Relaxed structures: In4Te2SeS

In a sheet of In4Te2SeS, every In atom was replaced by Al or Ga. Each began in the structure of In4Te2SeS, and the atoms and the in-plane lattice relaxed within its symmetry.

A sheet of Al4Te2SeS, relaxed in PBE (Quantum ESPRESSO):
8
Lattice="3.9039 0 0 0 6.7502 0 0 0 18.0745" pbc="T T F"
Se 1.952 3.371 6.525
S 0 6.743 6.676
Al 0 2.194 7.608
Al 1.952 5.671 7.612
Al 0 2.23 10.186
Al 1.952 5.643 10.195
Te 1.952 3.375 11.546
Te 0 6.746 11.593

A sheet of Ga4Te2SeS, relaxed in PBE (Quantum ESPRESSO):
8
Lattice="3.9429 0 0 0 6.8215 0 0 0 17.9282" pbc="T T F"
Se 1.971 3.404 6.499
S 0 6.819 6.655
Ga 0 2.228 7.598
Ga 1.971 5.718 7.608
Ga 0 2.262 10.066
Ga 1.971 5.694 10.08
Te 1.971 3.408 11.415
Te 0 6.82 11.444
